Relaxed structures: Fe3Al

In Fe3Al, one Fe atom in 24 (next to 8 Fe) was replaced by Co, Cu or Ru. All runs used one cell of 32 atoms, in which the atoms and the lattice relaxed.

Co substituting for Fe (next to 8 Fe) in Fe3Al (Fm-3m), 1 in 24, spin-polarized, relaxed in r2SCAN:
{"group": "Fm-3m", "cell": {"a": 11.564}, "sites": [["Al", "8c", 0.25, 0.25, 0.25], ["Al", "24e", 0, 0, 0.2537], ["Co", "4a", 0, 0, 0], ["Fe", "4b", 0, 0, 0.5], ["Fe", "24d", 0, 0.25, 0.25], ["Fe", "32f", 0.1234, 0.1234, 0.1234], ["Fe", "32f", 0.1256, 0.1256, 0.3744]]}

Co substituting for Fe (next to 8 Fe) in Fe3Al (Fm-3m), 1 in 24, spin-polarized, relaxed in PBEsol:
{"group": "Fm-3m", "cell": {"a": 11.321}, "sites": [["Al", "8c", 0.25, 0.25, 0.25], ["Al", "24e", 0, 0, 0.2514], ["Co", "4a", 0, 0, 0], ["Fe", "4b", 0, 0, 0.5], ["Fe", "24d", 0, 0.25, 0.25], ["Fe", "32f", 0.1244, 0.1244, 0.1244], ["Fe", "32f", 0.1252, 0.1252, 0.3748]]}

Cu substituting for Fe (next to 8 Fe) in Fe3Al (Fm-3m), 1 in 24, spin-polarized, relaxed in r2SCAN:
{"group": "Fm-3m", "cell": {"a": 11.576}, "sites": [["Al", "8c", 0.25, 0.25, 0.25], ["Al", "24e", 0, 0, 0.2534], ["Cu", "4a", 0, 0, 0], ["Fe", "4b", 0, 0, 0.5], ["Fe", "24d", 0, 0.25, 0.25], ["Fe", "32f", 0.1238, 0.1238, 0.1238], ["Fe", "32f", 0.1256, 0.1256, 0.3744]]}

Cu substituting for Fe (next to 8 Fe) in Fe3Al (Fm-3m), 1 in 24, spin-polarized, relaxed in PBEsol:
{"group": "Fm-3m", "cell": {"a": 11.329}, "sites": [["Al", "8c", 0.25, 0.25, 0.25], ["Al", "24e", 0, 0, 0.2516], ["Cu", "4a", 0, 0, 0], ["Fe", "4b", 0, 0, 0.5], ["Fe", "24d", 0, 0.25, 0.25], ["Fe", "32f", 0.1247, 0.1247, 0.1247], ["Fe", "32f", 0.1253, 0.1253, 0.3747]]}

Ru substituting for Fe (next to 8 Fe) in Fe3Al (Fm-3m), 1 in 24, spin-polarized, relaxed in r2SCAN:
{"group": "Fm-3m", "cell": {"a": 11.615}, "sites": [["Al", "8c", 0.25, 0.25, 0.25], ["Al", "24e", 0, 0, 0.2478], ["Fe", "4b", 0, 0, 0.5], ["Fe", "24d", 0, 0.25, 0.25], ["Fe", "32f", 0.1246, 0.1246, 0.3754], ["Fe", "32f", 0.1273, 0.1273, 0.1273], ["Ru", "4a", 0, 0, 0]]}

Ru substituting for Fe (next to 8 Fe) in Fe3Al (Fm-3m), 1 in 24, spin-polarized, relaxed in PBEsol:
{"group": "Fm-3m", "cell": {"a": 11.358}, "sites": [["Al", "8c", 0.25, 0.25, 0.25], ["Al", "24e", 0, 0, 0.2497], ["Fe", "4b", 0, 0, 0.5], ["Fe", "24d", 0, 0.25, 0.25], ["Fe", "32f", 0.125, 0.125, 0.375], ["Fe", "32f", 0.1268, 0.1268, 0.1268], ["Ru", "4a", 0, 0, 0]]}
